Relaxed structures: HfRh5

Biaxial strain was applied to HfRh5 in the (100) plane. Positive strain is tensile. The atoms and the rest of the lattice relaxed, so that the only stress is the imposed one.

HfRh5 (Cmmm), relaxed in PBEsol (GPAW):
{"group": "Cmmm", "cell": {"a": 3.857, "b": 11.712, "c": 3.854}, "sites": [["Hf", "2a", 0, 0, 0], ["Rh", "2c", 0, 0.5, 0.5], ["Rh", "4i", 0, 0.3318, 0], ["Rh", "4j", 0, 0.1714, 0.5]]}

HfRh5 (Cmmm), -1.5% biaxial strain in the (100) plane, relaxed in r2SCAN (VASP):
{"group": "Cmmm", "cell": {"a": 3.925, "b": 11.565, "c": 3.812}, "sites": [["Hf", "2a", 0, 0, 0], ["Rh", "2c", 0, 0.5, 0.5], ["Rh", "4i", 0, 0.3324, 0], ["Rh", "4j", 0, 0.1707, 0.5]]}

HfRh5 (Cmmm), -1.5% biaxial strain in the (100) plane, relaxed in PBEsol (GPAW):
{"group": "Cmmm", "cell": {"a": 3.916, "b": 11.535, "c": 3.796}, "sites": [["Hf", "2a", 0, 0, 0], ["Rh", "2c", 0, 0.5, 0.5], ["Rh", "4i", 0, 0.3318, 0], ["Rh", "4j", 0, 0.171, 0.5]]}

HfRh5 (Cmmm), +1.5% biaxial strain in the (100) plane, relaxed in r2SCAN (VASP):
{"group": "Cmmm", "cell": {"a": 3.806, "b": 11.917, "c": 3.928}, "sites": [["Hf", "2a", 0, 0, 0], ["Rh", "2c", 0, 0.5, 0.5], ["Rh", "4i", 0, 0.3329, 0], ["Rh", "4j", 0, 0.172, 0.5]]}

HfRh5 (Cmmm), +1.5% biaxial strain in the (100) plane, relaxed in PBEsol (GPAW):
{"group": "Cmmm", "cell": {"a": 3.799, "b": 11.887, "c": 3.912}, "sites": [["Hf", "2a", 0, 0, 0], ["Rh", "2c", 0, 0.5, 0.5], ["Rh", "4i", 0, 0.332, 0], ["Rh", "4j", 0, 0.172, 0.5]]}

HfRh5 (Cmmm), +3% biaxial strain in the (100) plane, relaxed in r2SCAN (VASP):
{"group": "Cmmm", "cell": {"a": 3.746, "b": 12.093, "c": 3.986}, "sites": [["Hf", "2a", 0, 0, 0], ["Rh", "2c", 0, 0.5, 0.5], ["Rh", "4i", 0, 0.3334, 0], ["Rh", "4j", 0, 0.1728, 0.5]]}

HfRh5 (Cmmm), +3% biaxial strain in the (100) plane, relaxed in PBEsol (GPAW):
{"group": "Cmmm", "cell": {"a": 3.74, "b": 12.062, "c": 3.97}, "sites": [["Hf", "2a", 0, 0, 0], ["Rh", "2c", 0, 0.5, 0.5], ["Rh", "4i", 0, 0.3322, 0], ["Rh", "4j", 0, 0.1727, 0.5]]}

HfRh5 (Cmmm), +3% biaxial strain in the (100) plane, other dimensions held, relaxed in r2SCAN (VASP):
{"group": "Cmmm", "cell": {"a": 3.865, "b": 12.093, "c": 3.986}, "sites": [["Hf", "2a", 0, 0, 0], ["Rh", "2c", 0, 0.5, 0.5], ["Rh", "4i", 0, 0.3333, 0], ["Rh", "4j", 0, 0.1726, 0.5]]}

HfRh5 (Cmmm), +3% biaxial strain in the (100) plane, other dimensions held, relaxed in PBEsol (GPAW):
{"group": "Cmmm", "cell": {"a": 3.857, "b": 12.062, "c": 3.97}, "sites": [["Hf", "2a", 0, 0, 0], ["Rh", "2c", 0, 0.5, 0.5], ["Rh", "4i", 0, 0.3321, 0], ["Rh", "4j", 0, 0.1726, 0.5]]}
